Relaxed structures: Ni8InSn2

One point defect at a time was put into Ni8InSn2: Ni vacancy (11-fold site); In-on-Sn antisite. The perfect cell has 33 atoms. Its lattice was held, and the atoms relaxed.

Ni8InSn2 (Immm), relaxed in PBEsol:
{"group": "Immm", "cell": {"a": 3.627, "b": 7.343, "c": 10.949}, "sites": [["In", "2b", 0, 0.5, 0.5], ["Ni", "4g", 0, 0.2427, 0], ["Ni", "4i", 0, 0, 0.1741], ["Ni", "8l", 0, 0.2539, 0.3297], ["Sn", "4j", 0, 0.5, 0.152]]}

Ni8InSn2 (Immm), relaxed in r2SCAN+rVV10:
{"group": "Immm", "cell": {"a": 3.627, "b": 7.329, "c": 10.965}, "sites": [["In", "2b", 0, 0.5, 0.5], ["Ni", "4g", 0, 0.2433, 0], ["Ni", "4i", 0, 0, 0.1739], ["Ni", "8l", 0, 0.2538, 0.3297], ["Sn", "4j", 0, 0.5, 0.1523]]}

A neutral Ni vacancy (11-fold site) in Ni8InSn2 (Immm), 33-atom cell, relaxed in r2SCAN:
32
Lattice="0 7.3345 0 5.4749 -3.6673 -5.5087 -5.4749 -3.6673 -5.5087" pbc="T T T"
Ni 0 -5.511 -10.99
Ni 0 -1.818 -10.973
Sn 0 -3.712 -9.234
Ni -1.847 -5.531 -9.131
Ni 1.847 -5.531 -9.131
Ni -1.811 -1.797 -9.113
Ni 1.811 -1.797 -9.113
Ni 0 0.006 -9.076
Ni -1.876 -3.652 -7.426
Ni 1.876 -3.652 -7.426
Ni 0 -1.851 -7.359
Sn -1.803 0.045 -7.197
Sn 1.803 0.045 -7.197
In 0 3.531 -5.62
In -3.688 -3.636 -5.51
In 3.688 -3.636 -5.51
Ni -1.781 -1.901 -5.536
Ni 1.781 -1.901 -5.536
Ni -1.932 1.887 -5.473
Ni 1.932 1.887 -5.473
Sn -1.804 -0.013 -3.837
Sn 1.804 -0.013 -3.837
Ni 0 -1.905 -3.681
Ni 0 1.868 -3.648
Ni -1.818 3.67 -3.625
Ni 1.818 3.67 -3.625
Ni 0 -0.013 -1.927
Ni -1.817 1.833 -1.89
Ni 1.817 1.833 -1.89
Ni -1.818 5.527 -1.877
Ni 1.818 5.527 -1.877
Sn 0 3.678 -1.682

A neutral Ni vacancy (11-fold site) in Ni8InSn2 (Immm), 33-atom cell, relaxed in PBEsol:
32
Lattice="0 7.3433 0 5.4403 -3.6716 -5.4743 -5.4403 -3.6716 -5.4743" pbc="T T T"
Ni 0 -5.524 -10.92
Ni 0 -1.812 -10.906
Sn 0 -3.712 -9.188
Ni -1.828 -5.539 -9.073
Ni 1.828 -5.539 -9.073
Ni -1.801 -1.797 -9.057
Ni 1.801 -1.797 -9.057
Ni 0 0.004 -9.02
Ni -1.866 -3.656 -7.383
Ni 1.866 -3.656 -7.383
Ni 0 -1.856 -7.312
Sn -1.79 0.046 -7.143
Sn 1.79 0.046 -7.143
In 0 3.535 -5.587
In -3.663 -3.642 -5.475
In 3.663 -3.642 -5.475
Ni -1.772 -1.909 -5.501
Ni 1.772 -1.909 -5.501
Ni -1.918 1.893 -5.44
Ni 1.918 1.893 -5.44
Sn -1.795 -0.014 -3.823
Sn 1.795 -0.014 -3.823
Ni 0 -1.908 -3.658
Ni 0 1.87 -3.627
Ni -1.806 3.675 -3.598
Ni 1.806 3.675 -3.598
Ni 0 -0.012 -1.92
Ni -1.804 1.834 -1.875
Ni 1.804 1.834 -1.875
Ni -1.806 5.535 -1.864
Ni 1.806 5.535 -1.864
Sn 0 3.682 -1.662

A neutral Ni vacancy (11-fold site) in Ni8InSn2 (Immm), 33-atom cell, relaxed in r2SCAN+rVV10:
32
Lattice="0 7.3286 0 5.4405 -3.6643 -5.4826 -5.4405 -3.6643 -5.4826" pbc="T T T"
Ni 0 -5.508 -10.939
Ni 0 -1.816 -10.922
Sn 0 -3.707 -9.197
Ni -1.832 -5.527 -9.087
Ni 1.832 -5.527 -9.087
Ni -1.799 -1.795 -9.07
Ni 1.799 -1.795 -9.07
Ni 0 0.007 -9.031
Ni -1.864 -3.652 -7.392
Ni 1.864 -3.652 -7.392
Ni 0 -1.85 -7.322
Sn -1.789 0.047 -7.156
Sn 1.789 0.047 -7.156
In 0 3.529 -5.595
In -3.665 -3.634 -5.484
In 3.665 -3.634 -5.484
Ni -1.772 -1.901 -5.51
Ni 1.772 -1.901 -5.51
Ni -1.918 1.886 -5.448
Ni 1.918 1.886 -5.448
Sn -1.793 -0.013 -3.825
Sn 1.793 -0.013 -3.825
Ni 0 -1.904 -3.665
Ni 0 1.867 -3.632
Ni -1.807 3.667 -3.606
Ni 1.807 3.667 -3.606
Ni 0 -0.012 -1.92
Ni -1.807 1.831 -1.878
Ni 1.807 1.831 -1.878
Ni -1.804 5.523 -1.867
Ni 1.804 5.523 -1.867
Sn 0 3.674 -1.669

A neutral In-on-Sn antisite in Ni8InSn2 (Immm), 33-atom cell, relaxed in r2SCAN:
{"group": "Imm2", "cell": {"a": 7.335, "b": 10.95, "c": 11.017}, "sites": [["In", "2b", 0, 0.5, 0.0004], ["In", "2b", 0, 0.5, 0.3512], ["In", "4d", 0, 0.169, 0.0002], ["Ni", "2a", 0, 0, 0.1745], ["Ni", "2a", 0, 0, 0.827], ["Ni", "4c", 0.2371, 0, 0.0011], ["Ni", "4c", 0.2459, 0.5, 0.1719], ["Ni", "4c", 0.2462, 0.5, 0.8286], ["Ni", "4d", 0, 0.3341, 0.1743], ["Ni", "4d", 0, 0.3349, 0.8254], ["Ni", "8e", 0.2439, 0.167, 0.8291], ["Ni", "8e", 0.2442, 0.3344, 0.9997], ["Ni", "8e", 0.2464, 0.1668, 0.1702], ["Sn", "2b", 0, 0.5, 0.6493], ["Sn", "4d", 0, 0.1664, 0.6527], ["Sn", "4d", 0, 0.168, 0.3467]]}

A neutral In-on-Sn antisite in Ni8InSn2 (Immm), 33-atom cell, relaxed in PBEsol:
{"group": "Imm2", "cell": {"a": 7.343, "b": 10.881, "c": 10.949}, "sites": [["In", "2b", 0, 0.5, 0.0004], ["In", "2b", 0, 0.5, 0.3517], ["In", "4d", 0, 0.1688, 0.0002], ["Ni", "2a", 0, 0, 0.1747], ["Ni", "2a", 0, 0, 0.8266], ["Ni", "4c", 0.2368, 0, 0.001], ["Ni", "4c", 0.2456, 0.5, 0.1717], ["Ni", "4c", 0.246, 0.5, 0.8288], ["Ni", "4d", 0, 0.3341, 0.1746], ["Ni", "4d", 0, 0.3348, 0.825], ["Ni", "8e", 0.2434, 0.3344, 0.9997], ["Ni", "8e", 0.244, 0.1669, 0.8293], ["Ni", "8e", 0.2462, 0.1668, 0.17], ["Sn", "2b", 0, 0.5, 0.6487], ["Sn", "4d", 0, 0.1663, 0.6519], ["Sn", "4d", 0, 0.1678, 0.3476]]}

A neutral In-on-Sn antisite in Ni8InSn2 (Immm), 33-atom cell, relaxed in r2SCAN+rVV10:
{"group": "Imm2", "cell": {"a": 7.329, "b": 10.881, "c": 10.965}, "sites": [["In", "2b", 0, 0.5, 0.0004], ["In", "2b", 0, 0.5, 0.3516], ["In", "4d", 0, 0.1689, 0.0002], ["Ni", "2a", 0, 0, 0.1746], ["Ni", "2a", 0, 0, 0.8268], ["Ni", "4c", 0.2371, 0, 0.001], ["Ni", "4c", 0.2458, 0.5, 0.1717], ["Ni", "4c", 0.2462, 0.5, 0.8288], ["Ni", "4d", 0, 0.3342, 0.1745], ["Ni", "4d", 0, 0.3349, 0.8252], ["Ni", "8e", 0.244, 0.1669, 0.8293], ["Ni", "8e", 0.244, 0.3344, 0.9997], ["Ni", "8e", 0.2463, 0.1668, 0.17], ["Sn", "2b", 0, 0.5, 0.6488], ["Sn", "4d", 0, 0.1664, 0.6522], ["Sn", "4d", 0, 0.1679, 0.3473]]}
